Relaxed structures: MgCd2Zn2Te5

In MgCd2Zn2Te5, every Mg atom was replaced by Ca or Sn. Each began in the structure of MgCd2Zn2Te5, and the atoms and the lattice relaxed within its symmetry.

MgCd2Zn2Te5 (R3m), relaxed in HSE06 (our DFT code):
{"group": "R3m", "cell": {"a": 4.503, "c": 55.471}, "sites": [["Cd", "3a", 0, 0, 0.3979], ["Cd", "3a", 0, 0, 0.8012], ["Mg", "3a", 0, 0, 0.5999], ["Te", "3a", 0, 0, 0.1534], ["Te", "3a", 0, 0, 0.3468], ["Te", "3a", 0, 0, 0.5494], ["Te", "3a", 0, 0, 0.7503], ["Te", "3a", 0, 0, 0.9507], ["Zn", "3a", 0, 0, 0.2013], ["Zn", "3a", 0, 0, 0.9989]]}

MgCd2Zn2Te5 (R3m), relaxed in PBEsol+U (VASP):
{"group": "R3m", "cell": {"a": 4.45, "c": 54.928}, "sites": [["Cd", "3a", 0, 0, 0.1988], ["Cd", "3a", 0, 0, 0.6023], ["Mg", "3a", 0, 0, 0.4002], ["Te", "3a", 0, 0, 0.0487], ["Te", "3a", 0, 0, 0.2497], ["Te", "3a", 0, 0, 0.4511], ["Te", "3a", 0, 0, 0.6533], ["Te", "3a", 0, 0, 0.8463], ["Zn", "3a", 0, 0, 0.0009], ["Zn", "3a", 0, 0, 0.7987]]}

MgCd2Zn2Te5 (R3m), relaxed in LDA (CP2K):
{"group": "R3m", "cell": {"a": 4.426, "c": 54.632}, "sites": [["Cd", "3a", 0, 0, 0.3978], ["Cd", "3a", 0, 0, 0.801], ["Mg", "3a", 0, 0, 0.5999], ["Te", "3a", 0, 0, 0.1534], ["Te", "3a", 0, 0, 0.3468], ["Te", "3a", 0, 0, 0.5489], ["Te", "3a", 0, 0, 0.7502], ["Te", "3a", 0, 0, 0.9515], ["Zn", "3a", 0, 0, 0.2012], ["Zn", "3a", 0, 0, 0.9994]]}

CaCd2Zn2Te5 (R3m), relaxed in PBEsol (our DFT code):
{"group": "R3m", "cell": {"a": 4.486, "c": 56.881}, "sites": [["Ca", "3a", 0, 0, 0.5986], ["Cd", "3a", 0, 0, 0.3992], ["Cd", "3a", 0, 0, 0.7997], ["Te", "3a", 0, 0, 0.1508], ["Te", "3a", 0, 0, 0.3499], ["Te", "3a", 0, 0, 0.5444], ["Te", "3a", 0, 0, 0.7505], ["Te", "3a", 0, 0, 0.9568], ["Zn", "3a", 0, 0, 0.0031], ["Zn", "3a", 0, 0, 0.1969]]}

CaCd2Zn2Te5 (R3m), relaxed in r2SCAN (our DFT code):
{"group": "R3m", "cell": {"a": 4.535, "c": 57.319}, "sites": [["Ca", "3a", 0, 0, 0.4012], ["Cd", "3a", 0, 0, 0.2002], ["Cd", "3a", 0, 0, 0.6009], ["Te", "3a", 0, 0, 0.0434], ["Te", "3a", 0, 0, 0.2495], ["Te", "3a", 0, 0, 0.4554], ["Te", "3a", 0, 0, 0.6502], ["Te", "3a", 0, 0, 0.8491], ["Zn", "3a", 0, 0, 0.803], ["Zn", "3a", 0, 0, 0.9971]]}

SnCd2Zn2Te5 (R3m), unstable to distortion according to a learned potential, relaxed in PBEsol (our DFT code):
{"group": "R3m", "cell": {"a": 4.443, "c": 58.333}, "sites": [["Cd", "3a", 0, 0, 0.2011], ["Cd", "3a", 0, 0, 0.6005], ["Sn", "3a", 0, 0, 0.4012], ["Te", "3a", 0, 0, 0.0408], ["Te", "3a", 0, 0, 0.2495], ["Te", "3a", 0, 0, 0.4578], ["Te", "3a", 0, 0, 0.6491], ["Te", "3a", 0, 0, 0.8503], ["Zn", "3a", 0, 0, 0.8048], ["Zn", "3a", 0, 0, 0.995]]}

SnCd2Zn2Te5 (R3m), unstable to distortion according to a learned potential, relaxed in r2SCAN (our DFT code):
{"group": "R3m", "cell": {"a": 4.482, "c": 59.037}, "sites": [["Cd", "3a", 0, 0, 0.201], ["Cd", "3a", 0, 0, 0.6004], ["Sn", "3a", 0, 0, 0.4008], ["Te", "3a", 0, 0, 0.0408], ["Te", "3a", 0, 0, 0.2495], ["Te", "3a", 0, 0, 0.4581], ["Te", "3a", 0, 0, 0.6491], ["Te", "3a", 0, 0, 0.8504], ["Zn", "3a", 0, 0, 0.805], ["Zn", "3a", 0, 0, 0.995]]}

SnCd2Zn2Te5 (R3m), unstable to distortion according to a learned potential, relaxed in PBEsol+U (VASP):
{"group": "R3m", "cell": {"a": 4.44, "c": 58.258}, "sites": [["Cd", "3a", 0, 0, 0.3994], ["Cd", "3a", 0, 0, 0.799], ["Sn", "3a", 0, 0, 0.5988], ["Te", "3a", 0, 0, 0.15], ["Te", "3a", 0, 0, 0.3507], ["Te", "3a", 0, 0, 0.5421], ["Te", "3a", 0, 0, 0.7506], ["Te", "3a", 0, 0, 0.9592], ["Zn", "3a", 0, 0, 0.0049], ["Zn", "3a", 0, 0, 0.1953]]}

SnCd2Zn2Te5 (R3m), unstable to distortion according to a learned potential, relaxed in LDA (CP2K):
{"group": "R3m", "cell": {"a": 4.411, "c": 57.981}, "sites": [["Cd", "3a", 0, 0, 0.3994], ["Cd", "3a", 0, 0, 0.7989], ["Sn", "3a", 0, 0, 0.5988], ["Te", "3a", 0, 0, 0.1499], ["Te", "3a", 0, 0, 0.3508], ["Te", "3a", 0, 0, 0.5422], ["Te", "3a", 0, 0, 0.7506], ["Te", "3a", 0, 0, 0.9591], ["Zn", "3a", 0, 0, 0.0049], ["Zn", "3a", 0, 0, 0.1953]]}
